Relaxed structures: GeSi7C8

In GeSi7C8, every Ge atom was replaced by Ti, Zr, Hf or Pb. Each began in the structure of GeSi7C8, and the atoms and the lattice relaxed within its symmetry.

TiSi7C8 (P3m1), relaxed in LDA (VASP):
{"group": "P3m1", "cell": {"a": 3.086, "c": 20.372}, "sites": [["C", "1a", 0, 0, 0.1019], ["C", "1a", 0, 0, 0.5926], ["C", "1b", "1/3", "2/3", 0.347], ["C", "1b", "1/3", "2/3", 0.7154], ["C", "1b", "1/3", "2/3", 0.961], ["C", "1c", "2/3", "1/3", 0.2239], ["C", "1c", "2/3", "1/3", 0.4697], ["C", "1c", "2/3", "1/3", 0.8387], ["Si", "1a", 0, 0, 0.5001], ["Si", "1b", "1/3", "2/3", 0.2542], ["Si", "1b", "1/3", "2/3", 0.6229], ["Si", "1b", "1/3", "2/3", 0.8693], ["Si", "1c", "2/3", "1/3", 0.1307], ["Si", "1c", "2/3", "1/3", 0.3772], ["Si", "1c", "2/3", "1/3", 0.746], ["Ti", "1a", 0, 0, 0.0012]]}

PbSi7C8 (P3m1), relaxed in LDA (VASP):
{"group": "P3m1", "cell": {"a": 3.138, "c": 20.719}, "sites": [["C", "1a", 0, 0, 0.1112], ["C", "1a", 0, 0, 0.5912], ["C", "1b", "1/3", "2/3", 0.3506], ["C", "1b", "1/3", "2/3", 0.7116], ["C", "1b", "1/3", "2/3", 0.9498], ["C", "1c", "2/3", "1/3", 0.2296], ["C", "1c", "2/3", "1/3", 0.4708], ["C", "1c", "2/3", "1/3", 0.8325], ["Pb", "1a", 0, 0, 0.0015], ["Si", "1a", 0, 0, 0.5005], ["Si", "1b", "1/3", "2/3", 0.2595], ["Si", "1b", "1/3", "2/3", 0.6209], ["Si", "1b", "1/3", "2/3", 0.862], ["Si", "1c", "2/3", "1/3", 0.1387], ["Si", "1c", "2/3", "1/3", 0.3801], ["Si", "1c", "2/3", "1/3", 0.7415]]}

HfSi7C8 (P3m1), held on the lattice of GeSi7C8, relaxed in LDA (VASP):
{"group": "P3m1", "cell": {"a": 3.085, "c": 20.179}, "sites": [["C", "1a", 0, 0, 0.1085], ["C", "1a", 0, 0, 0.5918], ["C", "1b", "1/3", "2/3", 0.35], ["C", "1b", "1/3", "2/3", 0.7127], ["C", "1b", "1/3", "2/3", 0.9539], ["C", "1c", "2/3", "1/3", 0.2287], ["C", "1c", "2/3", "1/3", 0.4708], ["C", "1c", "2/3", "1/3", 0.8342], ["Hf", "1a", 0, 0, 0.0017], ["Si", "1a", 0, 0, 0.4999], ["Si", "1b", "1/3", "2/3", 0.2579], ["Si", "1b", "1/3", "2/3", 0.6209], ["Si", "1b", "1/3", "2/3", 0.8634], ["Si", "1c", "2/3", "1/3", 0.1364], ["Si", "1c", "2/3", "1/3", 0.379], ["Si", "1c", "2/3", "1/3", 0.7422]]}
